Computed properties of In5GeSe2S2 (C2/m)

This crystal was built from Sc5GeS4 (I4/m) by replacing Sc by In, then replacing 50% of the S by Se in an ordered pattern.

We optimised the atoms and lattice with plane-wave r2SCAN in VASP, keeping the symmetry. For comparison we relaxed it with PBEsol (VASP) and the machine-learned potential PET-OMat-S.

Computing times, on virtual CPUs of a shared Intel Xeon server
Method | k-points | One run
r2SCAN (VASP) | 7×7×7 | not given
r2SCAN (GPAW) | 7×7×7 | 8.2 min on 8 CPUs
PBEsol (VASP) | 7×7×7 | not given
PET-OMat-S | n/a | under 1 s on 1 CPU
One run is the wall time to compute the 10-atom cell from scratch, at fixed geometry with those k-points, plus any analysis of its bands, orbitals and charges, which differs between methods.

The density of states is a broadened average over interpolated bands, and can be 20% or more from the value at the Fermi level itself.

The crystal is monoclinic (C2/m). Its primitive cell in POSCAR format:
In5GeSe2S2
1.0
-4.5237 4.5256 2.848
4.5237 -4.5256 2.848
4.5449 4.5468 -2.848
Se S In Ge
2 2 5 1
Direct
0.0876 0.6921 0.7797
0.9124 0.3079 0.2203
0.3071 0.0874 0.3945
0.6929 0.9126 0.6055
0 0 0
0.211 0.3996 0.6106
0.789 0.6004 0.3894
0.588 0.2005 0.7884
0.412 0.7995 0.2116
0.5 0.5 0

Property | Method and value
Volume per atom (Å³) | r2SCAN gives 23.43, PBEsol gives 22.81, PET-OMat-S gives 24.31
Bulk modulus (GPa) | PET-OMat-S gives 40
Density of states within 0.4 eV of E_F (states/eV per atom) | r2SCAN gives 0.25, PBEsol gives 0.27

It has no band gap in r2SCAN.

At 0 K, PET-OMat-S finds a vibration that is very soft or unstable.